Relaxed structures: NbVO5

Films of NbVO5 with (100) faces were cut to different thicknesses. Each has the bulk's composition, and bare surfaces. Indices refer to the conventional cell of the ordered crystal (P4/nmm). The in-plane lattice was held at the bulk's, and all atoms relaxed.

The (100) surface of NbVO5 (P4/nmm), 6.8 Å film, relaxed in HSE06 (VASP):
14
Lattice="6.7451 0 0 0 4.1253 0 0 0 19.2232" pbc="T T F"
O 0 3.197 6.391
V 0 0.042 7.619
O 1.57 0.867 7.639
O 5.175 0.867 7.639
O 3.373 2.928 8.15
Nb 3.373 1.168 8.262
O 0 3.187 9.114
O 3.373 0.938 10.109
Nb 0 2.957 10.961
O 0 1.197 11.073
O 1.802 3.258 11.584
O 4.943 3.258 11.584
V 3.373 4.083 11.604
O 3.373 0.929 12.832

The (100) surface of NbVO5 (P4/nmm), 6.8 Å film, relaxed in PBEsol (Quantum ESPRESSO):
14
Lattice="6.7728 0 0 0 4.0593 0 0 0 19.2232" pbc="T T F"
O 0 3.151 6.369
V 0 0.055 7.621
O 1.571 0.89 7.653
O 5.202 0.89 7.653
O 3.386 2.947 8.136
Nb 3.386 1.153 8.27
O 0 3.096 9.097
O 3.386 0.963 10.126
Nb 0 2.906 10.954
O 0 1.112 11.088
O 1.816 3.169 11.571
O 4.957 3.169 11.571
V 3.386 4.004 11.602
O 3.386 0.909 12.854

The (100) surface of NbVO5 (P4/nmm), 6.8 Å film, relaxed in r2SCAN (VASP):
14
Lattice="6.7722 0 0 0 4.0884 0 0 0 19.2232" pbc="T T F"
O 0 3.18 6.354
V 0 0.056 7.613
O 1.569 0.898 7.656
O 5.203 0.898 7.656
O 3.386 2.961 8.155
Nb 3.386 1.175 8.276
O 0 3.121 9.09
O 3.386 0.967 10.133
Nb 0 2.913 10.947
O 0 1.127 11.068
O 1.817 3.191 11.567
O 4.956 3.191 11.567
V 3.386 4.033 11.61
O 3.386 0.908 12.869

The (100) surface of NbVO5 (P4/nmm), 10.2 Å film, relaxed in HSE06 (VASP):
21
Lattice="6.7451 0 0 0 4.1253 0 0 0 22.6102" pbc="T T F"
O 0 3 6.665
O 1.557 0.836 7.573
O 5.188 0.836 7.573
V 0 4.107 7.773
O 3.373 2.946 7.855
Nb 3.373 1.199 8.016
O 0 3.365 9.37
O 3.373 1.051 9.902
V 3.373 0.067 11.305
O 0 1.276 11.305
Nb 0 3.026 11.305
O 2.004 3.25 11.305
O 4.741 3.25 11.305
O 3.373 1.051 12.708
O 0 3.365 13.24
Nb 3.373 1.199 14.594
O 3.373 2.946 14.755
V 0 4.107 14.837
O 1.557 0.836 15.037
O 5.188 0.836 15.037
O 0 3 15.945

The (100) surface of NbVO5 (P4/nmm), 10.2 Å film, relaxed in PBEsol (Quantum ESPRESSO):
21
Lattice="6.7728 0 0 0 4.0593 0 0 0 22.6102" pbc="T T F"
O 0 2.942 6.629
O 1.552 0.848 7.58
O 5.221 0.848 7.58
O 3.386 2.95 7.814
V 0 4.039 7.768
Nb 3.386 1.173 8.007
O 0 3.262 9.358
O 3.386 1.065 9.897
V 3.386 0.067 11.305
O 0 1.185 11.305
Nb 0 2.969 11.305
O 2.009 3.172 11.305
O 4.764 3.172 11.305
O 3.386 1.065 12.713
O 0 3.262 13.252
Nb 3.386 1.173 14.603
O 3.386 2.95 14.796
V 0 4.039 14.842
O 1.552 0.848 15.03
O 5.221 0.848 15.03
O 0 2.942 15.982

The (100) surface of NbVO5 (P4/nmm), 10.2 Å film, relaxed in r2SCAN (VASP):
21
Lattice="6.7722 0 0 0 4.0884 0 0 0 22.6102" pbc="T T F"
O 0 2.974 6.611
O 1.549 0.857 7.589
O 5.223 0.857 7.589
O 3.386 2.968 7.817
V 0 4.065 7.764
Nb 3.386 1.198 8.006
O 0 3.277 9.354
O 3.386 1.067 9.9
V 3.386 0.064 11.305
O 0 1.196 11.305
Nb 0 2.972 11.305
O 2.01 3.193 11.305
O 4.762 3.193 11.305
O 3.386 1.067 12.711
O 0 3.277 13.256
Nb 3.386 1.198 14.604
O 3.386 2.968 14.793
V 0 4.065 14.846
O 1.549 0.857 15.021
O 5.223 0.857 15.021
O 0 2.974 15.999

The (100) surface of NbVO5 (P4/nmm), 13.5 Å film, relaxed in HSE06 (VASP):
28
Lattice="6.7451 0 0 0 4.1253 0 0 0 25.9972" pbc="T T F"
O 0 3.113 6.509
O 1.559 0.869 7.608
O 5.186 0.869 7.608
V 0 0.015 7.691
O 3.373 2.96 7.992
Nb 3.373 1.208 8.137
O 0 3.256 9.234
O 3.373 1.036 10.005
Nb 0 2.939 11.114
O 0 1.187 11.171
O 1.966 3.202 11.303
O 4.779 3.202 11.303
V 3.373 0.006 11.41
O 3.373 0.872 12.826
O 0 3.253 13.171
V 0 4.119 14.587
O 1.407 0.924 14.695
O 5.338 0.924 14.695
O 3.373 2.938 14.826
Nb 3.373 1.186 14.883
O 0 3.09 15.993
O 3.373 0.869 16.763
Nb 0 2.917 17.86
O 0 1.165 18.005
V 3.373 4.11 18.307
O 1.813 3.256 18.389
O 4.932 3.256 18.389
O 3.373 1.012 19.488

The (100) surface of NbVO5 (P4/nmm), 13.5 Å film, relaxed in PBEsol (Quantum ESPRESSO):
28
Lattice="6.7728 0 0 0 4.0593 0 0 0 25.9972" pbc="T T F"
O 0 3.053 6.481
O 1.558 0.888 7.601
O 5.215 0.888 7.601
V 0 0.024 7.68
O 3.386 2.971 7.957
Nb 3.386 1.187 8.123
O 0 3.176 9.217
O 3.386 1.052 9.997
Nb 0 2.896 11.111
O 0 1.112 11.181
O 1.972 3.128 11.294
O 4.801 3.128 11.294
V 3.386 0.009 11.404
O 3.386 0.887 12.828
O 0 3.172 13.169
V 0 4.05 14.594
O 1.414 0.931 14.704
O 5.359 0.931 14.704
O 3.386 2.948 14.816
Nb 3.386 1.164 14.886
O 0 3.008 16.001
O 3.386 0.883 16.78
Nb 0 2.873 17.874
O 0 1.088 18.04
V 3.386 4.036 18.317
O 1.828 3.171 18.397
O 4.944 3.171 18.397
O 3.386 1.006 19.516

The (100) surface of NbVO5 (P4/nmm), 13.5 Å film, relaxed in r2SCAN (VASP):
28
Lattice="6.7722 0 0 0 4.0884 0 0 0 25.9972" pbc="T T F"
O 0 3.088 6.465
O 1.556 0.9 7.607
O 5.216 0.9 7.607
V 0 0.026 7.675
O 3.386 2.992 7.978
Nb 3.386 1.213 8.128
O 0 3.198 9.21
O 3.386 1.056 10.003
Nb 0 2.903 11.106
O 0 1.127 11.17
O 1.973 3.152 11.295
O 4.799 3.152 11.295
V 3.386 0.009 11.407
O 3.386 0.893 12.83
O 0 3.195 13.167
V 0 4.08 14.59
O 1.413 0.937 14.702
O 5.36 0.937 14.702
O 3.386 2.961 14.827
Nb 3.386 1.185 14.891
O 0 3.033 15.994
O 3.386 0.89 16.787
Nb 0 2.875 17.869
O 0 1.097 18.019
V 3.386 4.063 18.322
O 1.83 3.189 18.39
O 4.943 3.189 18.39
O 3.386 1 19.532

The (100) surface of NbVO5 (P4/nmm), 16.9 Å film, relaxed in HSE06 (VASP):
35
Lattice="6.7451 0 0 0 4.1253 0 0 0 29.3841" pbc="T T F"
O 0 3 6.618
O 1.552 0.809 7.602
O 5.193 0.809 7.602
V 0 4.076 7.756
O 3.373 2.913 7.896
Nb 3.373 1.165 8.067
O 0 3.276 9.34
O 3.373 1.015 9.94
Nb 0 2.957 11.243
O 0 1.207 11.281
O 1.981 3.217 11.33
O 4.764 3.217 11.33
V 3.373 0.029 11.362
O 3.373 0.997 12.73
O 0 3.264 13.262
V 0 0.046 14.692
O 1.423 0.995 14.692
O 5.323 0.995 14.692
Nb 3.373 1.306 14.692
O 3.373 3.054 14.692
O 0 3.264 16.122
O 3.373 0.997 16.654
V 3.373 0.029 18.022
O 0 1.207 18.103
Nb 0 2.957 18.141
O 1.981 3.217 18.054
O 4.764 3.217 18.054
O 3.373 1.015 19.444
O 0 3.276 20.044
Nb 3.373 1.165 21.317
O 3.373 2.913 21.488
V 0 4.076 21.628
O 1.552 0.809 21.782
O 5.193 0.809 21.782
O 0 3 22.766

The (100) surface of NbVO5 (P4/nmm), 16.9 Å film, relaxed in PBEsol (Quantum ESPRESSO):
35
Lattice="6.7728 0 0 0 4.0593 0 0 0 29.3841" pbc="T T F"
O 0 2.943 6.574
O 1.548 0.827 7.592
O 5.225 0.827 7.592
V 0 4.014 7.738
O 3.386 2.921 7.842
Nb 3.386 1.143 8.043
O 0 3.186 9.316
O 3.386 1.032 9.921
Nb 0 2.907 11.231
V 3.386 0.028 11.343
O 0 1.124 11.282
O 1.988 3.138 11.308
O 4.785 3.138 11.308
O 3.386 1.002 12.722
O 0 3.178 13.255
V 0 0.037 14.692
O 1.429 0.996 14.692
O 5.344 0.996 14.692
Nb 3.386 1.276 14.692
O 3.386 3.055 14.692
O 0 3.178 16.13
O 3.386 1.002 16.662
V 3.386 0.028 18.041
O 0 1.124 18.103
O 1.988 3.138 18.076
O 4.785 3.138 18.076
Nb 0 2.907 18.153
O 3.386 1.032 19.463
O 0 3.186 20.068
Nb 3.386 1.143 21.341
O 3.386 2.921 21.542
V 0 4.014 21.647
O 1.548 0.827 21.793
O 5.225 0.827 21.793
O 0 2.943 22.81

The (100) surface of NbVO5 (P4/nmm), 16.9 Å film, relaxed in r2SCAN (VASP):
35
Lattice="6.7722 0 0 0 4.0884 0 0 0 29.3841" pbc="T T F"
O 0 2.981 6.555
O 1.547 0.84 7.596
O 5.225 0.84 7.596
V 0 4.046 7.732
O 3.386 2.943 7.866
Nb 3.386 1.17 8.048
O 0 3.206 9.307
O 3.386 1.032 9.927
Nb 0 2.912 11.226
V 3.386 0.022 11.345
O 0 1.137 11.271
O 1.989 3.158 11.309
O 4.784 3.158 11.309
O 3.386 1.003 12.722
O 0 3.199 13.253
V 0 0.031 14.692
O 1.426 0.997 14.692
O 5.346 0.997 14.692
Nb 3.386 1.292 14.692
O 3.386 3.064 14.692
O 0 3.199 16.131
O 3.386 1.003 16.662
V 3.386 0.022 18.039
O 0 1.137 18.113
O 1.989 3.158 18.075
O 4.784 3.158 18.075
Nb 0 2.912 18.159
O 3.386 1.032 19.457
O 0 3.206 20.077
Nb 3.386 1.17 21.336
O 3.386 2.943 21.518
V 0 4.046 21.653
O 1.547 0.84 21.788
O 5.225 0.84 21.788
O 0 2.981 22.829
